Relaxed structures: YRu2CP

In YRu2CP, a fraction x of the C atoms was replaced by B. Every composition used one cell of 10 atoms with 2 of these sites, and the atoms and the lattice relaxed.

YRu2CP (Cmcm), relaxed in r2SCAN (our DFT code):
{"group": "Cmcm", "cell": {"a": 3.773, "b": 10.975, "c": 7.032}, "sites": [["C", "4a", 0, 0, 0], ["P", "4c", 0, 0.2685, 0.25], ["Ru", "8f", 0, 0.1654, 0.5533], ["Y", "4c", 0, 0.4559, 0.75]]}

YRu2CP (Cmcm), relaxed in PBEsol (our DFT code):
{"group": "Cmcm", "cell": {"a": 3.742, "b": 10.922, "c": 6.99}, "sites": [["C", "4a", 0, 0, 0], ["P", "4c", 0, 0.2686, 0.25], ["Ru", "8f", 0, 0.1659, 0.554], ["Y", "4c", 0, 0.4555, 0.75]]}

YRu2CP (Cmcm), relaxed in optPBE-vdW (VASP):
{"group": "Cmcm", "cell": {"a": 3.791, "b": 11.086, "c": 7.09}, "sites": [["C", "4a", 0, 0, 0], ["P", "4c", 0, 0.268, 0.25], ["Ru", "8f", 0, 0.1652, 0.5531], ["Y", "4c", 0, 0.4562, 0.75]]}

YRu2CP (Cmcm), relaxed in r2SCAN+SOC (our DFT code):
{"group": "Cmcm", "cell": {"a": 3.774, "b": 10.975, "c": 7.03}, "sites": [["C", "4a", 0, 0, 0], ["P", "4c", 0, 0.2685, 0.25], ["Ru", "8f", 0, 0.1655, 0.5533], ["Y", "4c", 0, 0.4559, 0.75]]}

Y2Ru4BCP2 (C2/m), relaxed in PBEsol (our DFT code):
{"group": "C2/m", "cell": {"a": 10.919, "b": 3.785, "c": 7.009, "beta": 90.46}, "sites": [["B", "2a", 0, 0, 0], ["C", "2c", 0, 0, 0.5], ["P", "4i", 0.2313, 0.5, 0.2471], ["Ru", "4i", 0.1661, 0, 0.4474], ["Ru", "4i", 0.1712, 0, 0.0612], ["Y", "4i", 0.0463, 0.5, 0.7466]]}

Y2Ru4BCP2 (C2/m), relaxed in optPBE-vdW (VASP):
{"group": "C2/m", "cell": {"a": 11.067, "b": 3.84, "c": 7.112, "beta": 90.59}, "sites": [["B", "2a", 0, 0, 0], ["C", "2c", 0, 0, 0.5], ["P", "4i", 0.2319, 0.5, 0.2464], ["Ru", "4i", 0.1653, 0, 0.449], ["Ru", "4i", 0.1704, 0, 0.0608], ["Y", "4i", 0.0455, 0.5, 0.747]]}

Y2Ru4BCP2 (C2/m), relaxed in r2SCAN+SOC (our DFT code):
{"group": "C2/m", "cell": {"a": 10.962, "b": 3.824, "c": 7.051, "beta": 90.56}, "sites": [["B", "2a", 0, 0, 0], ["C", "2c", 0, 0, 0.5], ["P", "4i", 0.2317, 0.5, 0.2462], ["Ru", "4i", 0.1655, 0, 0.4489], ["Ru", "4i", 0.1707, 0, 0.0609], ["Y", "4i", 0.0457, 0.5, 0.7469]]}

YRu2BP (Cmcm), relaxed in optPBE-vdW (VASP):
{"group": "Cmcm", "cell": {"a": 3.881, "b": 11.08, "c": 7.123}, "sites": [["B", "4a", 0, 0, 0], ["P", "4c", 0, 0.2687, 0.25], ["Ru", "8f", 0, 0.1705, 0.5581], ["Y", "4c", 0, 0.453, 0.75]]}

YRu2BP (Cmcm), relaxed in r2SCAN+SOC (our DFT code):
{"group": "Cmcm", "cell": {"a": 3.864, "b": 10.98, "c": 7.063}, "sites": [["B", "4a", 0, 0, 0], ["P", "4c", 0, 0.2685, 0.25], ["Ru", "8f", 0, 0.1708, 0.5581], ["Y", "4c", 0, 0.4529, 0.75]]}
